Relaxed structures: In2Ga4P3Sb3

In In2Ga4P3Sb3, one Ga atom in 8 (next to 4 Sb) was replaced by Mg, Si or Zn. All runs used one cell of 24 atoms, in which the atoms and the lattice relaxed.

In2Ga4P3Sb3 (Pmm2), relaxed in PBEsol:
{"group": "Pmm2", "cell": {"a": 4.149, "b": 12.738, "c": 5.843}, "sites": [["Ga", "1a", 0, 0, 0.9854], ["Ga", "1d", 0.5, 0.5, 0.5208], ["Ga", "2h", 0.5, 0.1399, 0.4815], ["In", "2g", 0, 0.3076, 0.028], ["P", "1c", 0.5, 0, 0.7558], ["P", "2g", 0, 0.1394, 0.2594], ["Sb", "1b", 0, 0.5, 0.2565], ["Sb", "2h", 0.5, 0.3156, 0.7218]]}

Mg substituting for Ga (next to 4 Sb) in In2Ga4P3Sb3 (Pmm2), 1 in 8, relaxed in PBEsol:
{"group": "Amm2", "cell": {"a": 13.012, "b": 8.083, "c": 11.741}, "sites": [["Ga", "2b", 0.5, 0, 0.4988], ["Ga", "4c", 0.1337, 0, 0.0078], ["Ga", "4c", 0.1392, 0, 0.5091], ["Ga", "4d", 0, 0.2495, 0.2572], ["In", "8f", 0.3064, 0.2496, 0.7324], ["Mg", "2b", 0.5, 0, 0.9613], ["P", "2a", 0, 0, 0.3742], ["P", "2a", 0, 0, 0.8717], ["P", "8f", 0.1377, 0.2482, 0.1216], ["Sb", "4c", 0.3034, 0, 0.892], ["Sb", "4c", 0.3167, 0, 0.3954], ["Sb", "4e", 0.5, 0.2386, 0.1273]]}

Si substituting for Ga (next to 4 Sb) in In2Ga4P3Sb3 (Pmm2), 1 in 8, relaxed in PBEsol:
{"group": "Amm2", "cell": {"a": 12.889, "b": 8.286, "c": 11.514}, "sites": [["Ga", "2b", 0.5, 0, 0.4855], ["Ga", "4c", 0.1366, 0, 0.0109], ["Ga", "4c", 0.1379, 0, 0.5106], ["Ga", "4d", 0, 0.2494, 0.2591], ["In", "8f", 0.307, 0.2469, 0.2342], ["P", "2a", 0, 0, 0.3724], ["P", "2a", 0, 0, 0.8719], ["P", "8f", 0.138, 0.2498, 0.6214], ["Sb", "4c", 0.314, 0, 0.3919], ["Sb", "4c", 0.3152, 0, 0.8907], ["Sb", "4e", 0.5, 0.2447, 0.1197], ["Si", "2b", 0.5, 0, 0.982]]}

Zn substituting for Ga (next to 4 Sb) in In2Ga4P3Sb3 (Pmm2), 1 in 8, relaxed in PBEsol:
{"group": "Amm2", "cell": {"a": 12.799, "b": 8.09, "c": 11.794}, "sites": [["Ga", "2b", 0.5, 0, 0.4909], ["Ga", "4c", 0.1395, 0, 0.0076], ["Ga", "4c", 0.1395, 0, 0.5087], ["Ga", "4d", 0, 0.2495, 0.7572], ["In", "8f", 0.3084, 0.2447, 0.733], ["P", "2a", 0, 0, 0.3728], ["P", "2a", 0, 0, 0.8732], ["P", "8f", 0.1389, 0.2497, 0.1213], ["Sb", "4c", 0.3159, 0, 0.3905], ["Sb", "4c", 0.3168, 0, 0.8957], ["Sb", "4e", 0.5, 0.2436, 0.1217], ["Zn", "2b", 0.5, 0, 0.9831]]}

Zn substituting for Ga (next to 4 Sb) in In2Ga4P3Sb3 (Pmm2), 1 in 8, relaxed in r2SCAN:
{"group": "Amm2", "cell": {"a": 12.84, "b": 8.15, "c": 11.84}, "sites": [["Ga", "2b", 0.5, 0, 0.491], ["Ga", "4c", 0.1399, 0, 0.5085], ["Ga", "4c", 0.14, 0, 0.0071], ["Ga", "4d", 0, 0.2494, 0.7564], ["In", "8f", 0.3086, 0.2449, 0.7338], ["P", "2a", 0, 0, 0.3728], ["P", "2a", 0, 0, 0.8732], ["P", "8f", 0.1393, 0.2497, 0.1211], ["Sb", "4c", 0.3162, 0, 0.39], ["Sb", "4c", 0.317, 0, 0.8951], ["Sb", "4e", 0.5, 0.2455, 0.1219], ["Zn", "2b", 0.5, 0, 0.9852]]}
